Relaxed structures: CoCu

The amount of Au in CoCu was varied, by putting it in place of one Cu atom (site 4 of 4) in cells of 32 and 8 atoms. In each cell the atoms and the lattice relaxed.

Au substituting for Cu (site 4 of 4) in CoCu (R3m), 6.25% Au, spin-polarized, relaxed in PBEsol:
{"group": "R3m", "cell": {"a": 4.969, "c": 49.746}, "sites": [["Au", "3a", 0, 0, 0.3745], ["Co", "3a", 0, 0, 0.1259], ["Co", "3a", 0, 0, 0.6253], ["Co", "3a", 0, 0, 0.8755], ["Co", "3a", 0, 0, 0.9976], ["Co", "9b", 0.0006, 0.5003, 0.6255], ["Co", "9b", 0.1667, 0.3334, 0.2088], ["Co", "9b", 0.1673, 0.3346, 0.4591], ["Co", "9b", 0.1685, 0.3371, 0.3304], ["Cu", "3a", 0, 0, 0.2502], ["Cu", "3a", 0, 0, 0.5005], ["Cu", "3a", 0, 0, 0.7504], ["Cu", "9b", 0.0001, 0.5, 0.5006], ["Cu", "9b", 0.0036, 0.5018, 0.7515], ["Cu", "9b", 0.1667, 0.3334, 0.7073], ["Cu", "9b", 0.1667, 0.3335, 0.5835]]}

Au substituting for Cu (site 4 of 4) in CoCu (R3m), 6.25% Au, spin-polarized, relaxed in r2SCAN:
{"group": "R3m", "cell": {"a": 4.992, "c": 50.601}, "sites": [["Au", "3a", 0, 0, 0.3745], ["Co", "3a", 0, 0, 0.1256], ["Co", "3a", 0, 0, 0.6255], ["Co", "3a", 0, 0, 0.8756], ["Co", "3a", 0, 0, 0.9976], ["Co", "9b", 0.0006, 0.5003, 0.6258], ["Co", "9b", 0.1667, 0.3334, 0.209], ["Co", "9b", 0.1671, 0.3343, 0.4589], ["Co", "9b", 0.1684, 0.3367, 0.3304], ["Cu", "3a", 0, 0, 0.2506], ["Cu", "3a", 0, 0, 0.5005], ["Cu", "3a", 0, 0, 0.7499], ["Cu", "9b", 0.0036, 0.5018, 0.751], ["Cu", "9b", 0.1667, 0.3333, 0.834], ["Cu", "9b", 0.1667, 0.3334, 0.7072], ["Cu", "9b", 0.1667, 0.3335, 0.5838]]}

Au substituting for Cu (site 4 of 4) in CoCu (R3m), 25% Au, spin-polarized, relaxed in PBEsol:
8
Lattice="-2.5629 0 0 1.2815 -2.2196 0 1.2815 0.7399 16.6702" pbc="T T T"
Co 0 0 0.298
Co -1.281 -0.74 2.161
Cu 0 -1.48 4.216
Co 0 0 6.231
Cu -1.281 -0.74 8.255
Co 0 -1.48 10.278
Cu 0 0 12.282
Au 1.281 -0.74 14.623

Au substituting for Cu (site 4 of 4) in CoCu (R3m), 25% Au, spin-polarized, relaxed in r2SCAN:
8
Lattice="-2.5775 0 0 1.2887 -2.2322 0 1.2887 0.7441 16.9945" pbc="T T T"
Co 0 0 0.319
Co -1.289 -0.744 2.196
Cu 0 -1.488 4.278
Co 0 0 6.342
Cu -1.289 -0.744 8.414
Co 0 -1.488 10.489
Cu 0 0 12.534
Au 1.289 -0.744 14.909
